Computed properties of MnTiVTe4 (Cm)

MnTiVTe4 was modelled from MnTiVS4 (Cm) by replacing S by Te.

Structure relaxed by PBEsol in the program VASP. Also run on that structure: r2SCAN (VASP) and N12 (VASP). Relaxed separately: the machine-learned potential PET-OMat-S.

Computing times, on virtual CPUs of a shared Intel Xeon server
Method | k-points | One run
PBEsol (VASP) | 10×6×10 | 3.3 min on 12 CPUs
N12 (VASP) | 10×6×10 | 11 min on 4 CPUs
r2SCAN (VASP) | 10×6×10 | 44 min on 12 CPUs
HSE06 (VASP) | 5×3×5 | 68 min on 16 CPUs
PET-OMat-S | n/a | under 1 s on 1 CPU
One run is the wall time to compute the 7-atom cell from scratch, at fixed geometry with those k-points, plus any analysis of its bands, orbitals and charges, which differs between methods.

The formation energy's elemental references include antiferromagnetic fcc Mn. N12 is a nonseparable gradient functional of the Minnesota family, fitted to molecules and solids. The density of states is a broadened average over interpolated bands, and can be 20% or more from the value at the Fermi level itself. Bulk MnTiVTe4 was computed with parallel spins. At its relaxed geometry under PBEsol, one antiparallel start ends about 15 meV per magnetic atom lower, so the moment, gap and stability given are not the ground state's.

Monoclinic, Cm (No. 8), with a = 13.898 Å, b = 3.738 Å, c = 6.770 Å, β = 118.0°
Te 2a (0.1054, 0, 0.723), 2a (0.3777, 0, 0.661), 2a (0.6351, 0, 0.235), 2a (0.8447, 0, 0.130)
Ti 2a (0.4887, 0, 0.387)
V 2a (0.7403, 0, 0.684)
Mn 2a (0.9926, 0, 0.995)

Property | Method and value
Formation energy (eV/atom) | PBEsol gives −0.390, PET-OMat-S gives −0.428
Spin moment per atom (μB) | PBEsol gives 0.64, r2SCAN gives 0.81, N12 gives 0.58
Volume per atom (Å³) | PBEsol gives 22.19, PET-OMat-S gives 24.63
Bulk modulus (GPa) | PET-OMat-S gives 36
Density of states at E_F (states/eV per atom) | PBEsol gives 0.89, r2SCAN gives 0.79, N12 gives 0.96

It has no band gap in PBEsol, and the states at the Fermi level are mainly V d, Mn d and Ti d. PBEsol+DMFT in the program w2dynamics has no result, as it moved more charge than its fixed density allows.

At 0 K, PET-OMat-S finds no imaginary vibration in a supercell of 14 atoms.